Computed properties of TaRuCoZn (F-43m)

The starting structure is a calculated one from the Open Quantum Materials Database.

r2SCAN: meta-GGA DFT (our DFT code), gave the structure
PBEsol: plane-wave DFT (our DFT code), relaxed for itself
SevenNet-0: machine-learned potential, relaxed for itself
LDA: plane-wave DFT (VASP), at the r2SCAN geometry

Computing times, on virtual CPUs of a shared AMD EPYC server
Method | k-points | One run
r2SCAN (our DFT code) | 11×11×11 | 31 s on 1 CPU
r2SCAN (VASP) | 11×11×11 | not given
PBEsol (our DFT code) | 11×11×11 | 21 s on 1 CPU
LDA (VASP) | 11×11×11 | not given
TASK (VASP) | 11×11×11 | not given
r2SCAN+rVV10 (our DFT code) | 11×11×11 | 21 s on 1 CPU
HSE06 (our DFT code) | 10×10×10 | 34 s on 6 CPUs
SevenNet-0 | n/a | under 1 s on 1 CPU
PBEsol+DMFT (w2dynamics) | 10×10×10 | not given
One run is the wall time to compute the 4-atom cell from scratch, at fixed geometry with those k-points, plus any analysis of its bands, orbitals and charges, which differs between methods. DMFT's k-points and times are for primitive cells, which can have fewer atoms, and one run covers its bands and all the iterations of its loop.

The properties listed below are for a state with no moment on Co. The Fermi velocity is from interpolated bands, which at times puts it 10 to 20% too low. The density of states is a broadened average over interpolated bands, and can be 20% or more from the value at the Fermi level itself.

data_TaRuCoZn
_symmetry_space_group_name_H-M 'F-43m'
_symmetry_Int_Tables_number 216
_cell_length_a 6.01
_cell_length_b 6.01
_cell_length_c 6.01
_cell_angle_alpha 90
_cell_angle_beta 90
_cell_angle_gamma 90
loop_
_atom_site_label
_atom_site_fract_x
_atom_site_fract_y
_atom_site_fract_z
Co1 0.25 0.25 0.25
Zn1 0 0 0.5
Ru1 0.25 0.25 0.75
Ta1 0 0 0

Property | r2SCAN | PBEsol | SevenNet-0 | LDA
Formation energy (eV/atom) | −0.294 | −0.296 | −0.278 | n/a
Volume per atom (Å³) | 13.57 | 13.41 | 14.05 | n/a
Bulk modulus (GPa) | n/a | 241 | 204 | n/a
Density of states at E_F (states/eV per atom) | 0.13 | 0.16 | n/a | 0.18
Shear modulus (GPa) | n/a | 100 | 38 | n/a
Debye temperature from elasticity (K) | n/a | 396 | 249 | n/a
Highest phonon at Γ (cm⁻¹) | n/a | 237 | 176 | n/a
Mean Fermi velocity (10⁵ m/s) | n/a | 3.6 | n/a | 3.7

It has no band gap in r2SCAN, and the states at the Fermi level are mainly Co d and Ru d. Dynamical mean-field theory (PBEsol+DMFT in w2dynamics; U = 7.3 eV and J = 0.88 eV on Co d; U = 4.7 eV and J = 0.62 eV on Ru d) describes the paramagnet at 600 K. Such results depend on U and J. The paramagnet is a Fermi liquid. It has a mass enhancement of 1.2 and no large unscreened d moment.

At 0 K, PBEsol finds no imaginary vibration at the zone centre.